CsCo2F7 (Cmmm)

The starting structure is that of KTi2F7 (Cmmm), with Ti replaced by Co, and K replaced by Cs.

VASP relaxed the atoms and the lattice in PBE+U, with PBE PAW potentials (F, Co, Cs_sv), a 520 eV cutoff, Gaussian smearing of 0.05 eV, U = 3.32 eV on Co d and 4×4×3 k-points along the computed cell's own vectors. r2SCAN was run once at that geometry, with no U, from the same starting spins. The spins are collinear and spin–orbit coupling is left out, so no moment has an orbital part. An atom's moment is the part within a sphere round it, so the atoms' moments needn't add up to the cell's. In a test, such moments on V to Ni lay typically 0.2 to 0.4 μB from measured ordered moments. In a test, a search of spin orders like the one below ended with antiparallel spins for three in four known antiferromagnets, and with parallel ones for seven in eight ferromagnets.

Computing times, on virtual CPUs of a shared server
Method | k-points | Work | Runs | Total CPU time
PBE+U (VASP) | 4×4×3 | 1 cell of 20 atoms, relaxed | 26 | 10 h
r2SCAN (VASP) | 4×4×3 | 1 cell of 20 atoms, fixed geometry | 1 | 89 min
A total includes any relaxation, mostly from another method's geometry, and further runs for band edges, spin states, other properties or references, whose cells and meshes can differ.

A machine-learned potential finds that the relaxed structure, once disturbed, distorts and gains about 80 meV per atom or more. The atoms moved far, or the cell changed much in shape, as it relaxed. So its bonds may not be those of the starting structure. The PBE+U formation energy is against the pure elements, each relaxed by the same method but with no U on Co. It includes the fitted corrections of Wang et al. (2021) that the Materials Project uses: −0.462 eV for each F and −1.638 eV for each Co. In a test on known compounds, such values lay typically 0.05 eV per atom from measured enthalpies, and over 0.18 in one case of ten. It doesn't show whether the crystal is stable against other compounds.

The crystal is orthorhombic (Cmmm). Its 20-atom cell in JSON:
{"lattice_angstrom": [[6.4434, 0.0, 0.0], [3.2217, 6.815, 0.0], [0.0, 0.0, 7.8626]], "species": ["F", "F", "F", "F", "F", "F", "F", "F", "F", "F", "F", "F", "F", "F", "Co", "Co", "Co", "Co", "Cs", "Cs"], "fractional": [[0.9264, 0.701, 0.25], [0.6519, 0.6963, 0.0], [0.6274, 0.299, 0.25], [0.5, 0.0, 0.25], [0.3726, 0.701, 0.25], [0.3481, 0.3037, 0.0], [0.0736, 0.299, 0.25], [0.9264, 0.701, 0.75], [0.6519, 0.6963, 0.5], [0.6274, 0.299, 0.75], [0.5, 0.0, 0.75], [0.3726, 0.701, 0.75], [0.3481, 0.3037, 0.5], [0.0736, 0.299, 0.75], [0.6419, 0.7161, 0.25], [0.3581, 0.2839, 0.25], [0.6419, 0.7161, 0.75], [0.3581, 0.2839, 0.75], [0.0, 0.0, 0.0], [0.0, 0.0, 0.5]]}

Spin moments in μB, in the same order of atoms:
PBE+U: 0.20 0.00 −0.20 0.00 0.20 0.00 −0.20 −0.20 0.00 0.20 0.00 −0.20 0.00 0.20 3.19 −3.19 −3.19 3.19 0.00 0.00
r2SCAN: 0.22 0.00 −0.22 0.00 0.22 0.00 −0.22 −0.22 0.00 0.22 0.00 −0.22 0.00 0.22 3.14 −3.14 −3.14 3.14 0.00 0.00

Net spin moment of the 20-atom cell: PBE+U gives 0.00 μB, r2SCAN gives 0.00 μB
Formation energy: PBE+U gives −2.357 eV/atom
Volume: PBE+U gives 17.26 Å³ per atom

In PBE+U the state given has antiparallel spins that cancel, and a gap at the computed k-points. Its spins started with sizes of 4 μB on Co. The cell was doubled to hold this order. The crystal was first relaxed from a start with parallel spins, and two other patterns of signs were then tried at that geometry. The lower lay 101 meV per atom of Co below the first state, so it was relaxed in its turn and is the one given. The first had parallel spins, with a net moment of 16.00 μB for this cell. An order that wasn't tried may lie lower. The same was done from low starting moments on Co, which ended 127 meV per atom higher, with up to 1.9 μB on Co. The relaxation kept the symmetry of the atoms and their starting spins. Any distortions of under 0.02 Å were then averaged out.